Relaxed structures: RbSiH3

One point defect at a time was put into RbSiH3: H vacancy (site 1 of 2); H vacancy (site 2 of 2); Rb interstitial. The perfect cell has 30 atoms. Its lattice was held, and the atoms relaxed.

A neutral H vacancy (site 1 of 2) in RbSiH3 (P21/m), 30-atom cell, spin-polarized, relaxed in r2SCAN:
29
Lattice="4.9454 5.5127 -0.0419 2.2645 -5.5127 -6.7364 -2.6809 5.5127 -6.6945" pbc="T T T"
H 3.529 4.153 -12.367
Si 2.004 4.147 -12.224
Rb -0.398 1.388 -11.759
H 2.018 3.017 -11.172
H 2.006 5.264 -11.16
H -0.244 0.259 -9.021
H 4.784 0.257 -9.048
H -0.237 2.48 -9.014
H 4.776 2.503 -9.033
Rb 2.282 -1.379 -8.419
Rb 2.274 4.101 -8.411
Si 4.812 1.373 -7.981
Si -0.211 1.366 -7.938
H 3.289 1.365 -7.803
H 1.219 -1.371 -5.685
H 1.236 4.107 -5.678
Si 4.65 4.075 -5.498
Si -0.28 4.181 -5.471
Rb 2.24 1.367 -5.072
Rb 2.286 6.891 -5.083
H 4.666 5.22 -4.463
H -0.283 3.043 -4.43
H 4.767 2.975 -4.421
H -0.171 5.288 -4.401
H 2.536 2.511 -2.357
H 2.53 0.26 -2.34
Rb 4.965 4.168 -1.688
Si 2.599 1.393 -1.295
H 1.085 1.399 -1.064

A neutral H vacancy (site 1 of 2) in RbSiH3 (P21/m), 30-atom cell, spin-polarized, relaxed in PBEsol:
29
Lattice="4.8539 5.3664 -0.03 2.2075 -5.3664 -6.6059 -2.6463 5.3664 -6.576" pbc="T T T"
H 3.507 4.045 -12.164
Rb -0.41 1.351 -11.497
H 1.954 2.909 -11.007
H 1.941 5.155 -10.995
H -0.252 0.225 -8.804
H 4.683 0.221 -8.815
H -0.248 2.445 -8.801
H 4.678 2.465 -8.798
Rb 2.216 -1.341 -8.302
Rb 2.207 3.999 -8.296
Si -0.227 1.333 -7.698
Si 4.68 1.336 -7.721
Si -0.136 6.718 -7.734
H 3.133 1.33 -7.621
H 1.252 -1.344 -5.606
H 1.273 4.007 -5.6
Si 4.607 -1.328 -5.508
Si 4.564 3.958 -5.484
Si -0.269 4.078 -5.466
Rb 2.194 1.329 -4.924
Rb 2.235 6.713 -4.935
H -0.295 2.941 -4.399
H 4.648 2.858 -4.38
H 4.556 5.103 -4.422
H -0.191 5.184 -4.37
H 2.481 0.221 -2.232
H 2.486 2.469 -2.248
Rb 4.856 4.048 -1.693
H 0.969 1.357 -1.017

A neutral H vacancy (site 2 of 2) in RbSiH3 (P21/m), 30-atom cell, spin-polarized, relaxed in r2SCAN:
29
Lattice="4.9454 5.5127 -0.0419 2.2645 -5.5127 -6.7364 -2.6809 5.5127 -6.6945" pbc="T T T"
H 3.564 4.121 -12.383
Si 2.041 4.147 -12.212
Rb -0.351 1.385 -11.696
H 2.09 5.27 -11.153
H 2.054 3.028 -11.147
H 4.762 0.28 -9.029
H 4.791 2.523 -9.027
H -0.204 2.745 -8.885
Rb 2.217 -1.309 -8.444
Rb 2.338 4.207 -8.401
Si 4.801 1.4 -7.964
H 3.279 1.417 -7.805
H 3.269 7.038 -7.793
Si -0.15 1.722 -7.727
H 1.253 -1.399 -5.672
Si -0.252 3.851 -5.659
H 1.268 3.997 -5.708
Si 4.68 4.086 -5.518
Rb 2.313 1.319 -5.053
Rb 2.166 6.789 -5.062
H -0.387 5.042 -4.627
H -0.271 2.801 -4.539
H 4.7 5.236 -4.487
H 4.747 2.99 -4.435
H 2.488 0.279 -2.327
H 2.5 2.524 -2.299
Rb 4.895 4.189 -1.727
Si 2.508 1.389 -1.256
H 0.984 1.397 -1.097

A neutral H vacancy (site 2 of 2) in RbSiH3 (P21/m), 30-atom cell, spin-polarized, relaxed in PBEsol:
29
Lattice="4.8539 5.3664 -0.03 2.2075 -5.3664 -6.6059 -2.6463 5.3664 -6.576" pbc="T T T"
H 3.545 3.995 -12.191
Rb -0.355 1.334 -11.468
H 1.982 2.921 -10.984
H 2.038 5.16 -10.995
H 4.652 0.249 -8.799
H 4.692 2.49 -8.793
H -0.214 2.674 -8.689
Rb 2.151 -1.261 -8.332
Rb 2.281 4.11 -8.286
Si 4.678 1.369 -7.705
Si -0.201 6.726 -7.722
H 3.134 1.388 -7.607
H 3.14 6.901 -7.522
Si -0.171 1.727 -7.45
H 1.288 -1.384 -5.612
Si -0.238 3.725 -5.624
H 1.298 3.879 -5.608
Si 4.644 -1.332 -5.503
Si 4.599 3.933 -5.521
Rb 2.269 1.259 -4.906
Rb 2.084 6.585 -4.897
H -0.399 4.951 -4.581
H -0.31 2.703 -4.462
H 4.574 5.116 -4.498
H 4.653 2.871 -4.38
H 2.439 0.238 -2.232
H 2.457 2.482 -2.227
Rb 4.792 4.094 -1.745
H 0.899 1.373 -1.045

A neutral Rb interstitial in RbSiH3 (P21/m), 30-atom cell, relaxed in r2SCAN:
31
Lattice="4.9454 5.5127 -0.0419 2.2645 -5.5127 -6.7364 -2.6809 5.5127 -6.6945" pbc="T T T"
Rb -0.724 1.309 -11.844
H 3.255 3.815 -11.756
H 1.17 -0.729 -11.167
H 1.091 3.457 -11.175
Rb 2.345 1.399 -10.303
H 4.729 2.462 -9.173
H 0.073 0.249 -9.074
H 0.142 2.47 -9.014
H -0.097 5.804 -8.84
Rb 2.257 -1.606 -8.371
Rb 2.266 4.36 -8.286
Si 4.892 1.358 -8.08
H 3.45 6.937 -8.012
Si 0.05 1.332 -7.947
H 3.383 1.369 -7.752
Si -0.065 6.93 -7.779
H 1.291 -1.458 -5.698
Si 4.535 -1.246 -5.543
Si -0.286 4.052 -5.525
Si 4.712 4.107 -5.543
Rb 2.78 6.833 -5.378
H 1.094 4.581 -5.08
Rb 2.271 1.443 -4.99
H 4.564 -0.036 -4.577
H -0.138 2.85 -4.549
H 4.74 2.971 -4.483
H 4.83 5.223 -4.474
H 2.455 5.733 -2.395
H 2.545 2.56 -2.135
Rb 4.991 4.149 -1.788
H 1.084 1.388 -0.924

A neutral Rb interstitial in RbSiH3 (P21/m), 30-atom cell, relaxed in PBEsol:
31
Lattice="4.8539 5.3664 -0.03 2.2075 -5.3664 -6.6059 -2.6463 5.3664 -6.576" pbc="T T T"
Rb -0.722 1.268 -11.591
H 3.209 3.721 -11.594
H 1.123 -0.7 -10.994
H 1.039 3.346 -10.968
Rb 2.289 1.351 -10.085
H 0.072 0.235 -8.893
H 4.585 0.157 -8.888
H 4.606 2.399 -8.941
H 0.148 2.458 -8.84
H -0.111 5.615 -8.65
Rb 2.164 -1.596 -8.239
Rb 2.236 4.268 -8.165
Si 4.741 1.298 -7.812
H 3.348 6.787 -7.827
Si 0.054 1.329 -7.742
Si -0.114 6.734 -7.56
H 3.205 1.316 -7.542
H 1.34 -1.402 -5.6
Si 4.43 -1.223 -5.502
Si -0.276 3.938 -5.513
Si 4.647 4.016 -5.503
Rb 2.711 6.665 -5.252
H 1.126 4.441 -5.054
Rb 2.232 1.426 -4.857
H 4.46 -0.009 -4.515
H -0.132 2.746 -4.5
H 4.639 2.886 -4.414
H 4.747 5.13 -4.407
H 2.477 2.518 -2.051
Rb 4.875 4.036 -1.772
H 0.978 1.317 -0.896
